Relaxed structures: CdS

In CdS, one Cd atom in 16 was replaced by Ti, Mo or W. All runs used one cell of 32 atoms, in which the atoms and the lattice relaxed.

Ti substituting for Cd in CdS (F-43m), 1 in 16, spin-polarized, relaxed in r2SCAN (VASP):
{"group": "I-43m", "cell": {"a": 11.748}, "sites": [["Cd", "6b", 0, 0, 0.5], ["Cd", "24g", 0.0007, 0.2493, 0.7507], ["S", "8c", 0.1209, 0.1209, 0.8791], ["S", "24g", 0.1251, 0.3747, 0.6253], ["Ti", "2a", 0, 0, 0]]}

Ti substituting for Cd in CdS (F-43m), 1 in 16, spin-polarized, relaxed in PBEsol (VASP):
{"group": "I-43m", "cell": {"a": 11.645}, "sites": [["Cd", "6b", 0, 0, 0.5], ["Cd", "24g", 0.0004, 0.2492, 0.7508], ["S", "8c", 0.1188, 0.1188, 0.8812], ["S", "24g", 0.125, 0.3745, 0.6255], ["Ti", "2a", 0, 0, 0]]}

Mo substituting for Cd in CdS (F-43m), 1 in 16, relaxed in r2SCAN (VASP):
{"group": "I-43m", "cell": {"a": 11.727}, "sites": [["Cd", "6b", 0, 0, 0.5], ["Cd", "24g", 0.001, 0.2484, 0.7516], ["Mo", "2a", 0, 0, 0], ["S", "8c", 0.116, 0.116, 0.884], ["S", "24g", 0.1249, 0.3742, 0.6258]]}

Mo substituting for Cd in CdS (F-43m), 1 in 16, relaxed in PBEsol (VASP):
{"group": "I-43m", "cell": {"a": 11.629}, "sites": [["Cd", "6b", 0, 0, 0.5], ["Cd", "24g", 0.0009, 0.2486, 0.7514], ["Mo", "2a", 0, 0, 0], ["S", "8c", 0.115, 0.115, 0.885], ["S", "24g", 0.125, 0.3742, 0.6258]]}

W substituting for Cd in CdS (F-43m), 1 in 16, spin-polarized, relaxed in r2SCAN (VASP):
{"group": "I-43m", "cell": {"a": 11.732}, "sites": [["Cd", "6b", 0, 0, 0.5], ["Cd", "24g", 0.0009, 0.2486, 0.7514], ["S", "8c", 0.1147, 0.1147, 0.8853], ["S", "24g", 0.125, 0.3742, 0.6258], ["W", "2a", 0, 0, 0]]}

W substituting for Cd in CdS (F-43m), 1 in 16, spin-polarized, relaxed in PBEsol (VASP) (doubtful):
{"group": "I-43m", "cell": {"a": 11.659}, "sites": [["Cd", "6b", 0, 0, 0.5], ["Cd", "24g", 0, 0.2495, 0.2495], ["S", "8c", 0.1138, 0.1138, 0.8862], ["S", "24g", 0.1252, 0.3743, 0.6257], ["W", "2a", 0, 0, 0]]}
